Crystal record: MnTiAsP (P3m1)

This crystal was modelled from MnTiAsSb (P3m1; itself made from MnSb by substitution) by replacing Sb by P.

How was it computed?
Structure relaxed by PBE in a DFT program. Relaxed separately: the machine-learned potential MACE-MPA-0.

Computing times, on virtual CPUs of a shared Intel Xeon (Granite Rapids) server
Method | k-points | One run
PBE | 12×12×7 | 2.6 min on 1 CPU
MACE-MPA-0 | n/a | under 1 s on 1 CPU
One run is the wall time to compute the 4-atom cell from scratch, at fixed geometry with those k-points, plus any analysis of its bands, orbitals and charges, which differs between methods.

The density of states is a broadened average over interpolated bands, and can be 20% or more from the value at the Fermi level itself. The formation energy's elemental references include antiferromagnetic fcc Mn and orthorhombic P. The Fermi velocity is from interpolated bands, which at times puts it 10 to 20% too low. Bulk MnTiAsP was computed with parallel spins. At its relaxed geometry under PBE, the lower of two antiparallel starts ends about 30 meV per magnetic atom higher, and no other order was tried.

Where are the atoms?
The crystal is trigonal (P3m1). Its primitive cell in fractional coordinates:
a, b, c = 3.489, 3.489, 5.905 Å; α, β, γ = 90°, 90°, 120°
Ti 0 0 0.0121
Mn 0 0 0.4868
As 0.6667 0.3333 0.7327
P 0.3333 0.6667 0.2684

What does the calculation predict?
Property | PBE | MACE-MPA-0
Formation energy (eV/atom) | −0.705 | −0.675
Spin moment per atom (μB) | 0.74 | n/a
Volume per atom (Å³) | 15.56 | 15.52
Bulk modulus (GPa) | n/a | 62
Density of states at E_F (states/eV per atom) | 0.69 | n/a
Mean Fermi velocity (10⁵ m/s) | 3.0 | n/a

It has no band gap in PBE, and the states at the Fermi level are mainly Mn d and Ti d.

What is known of its stability?
At 0 K, MACE-MPA-0 finds no imaginary vibration in a supercell of 16 atoms.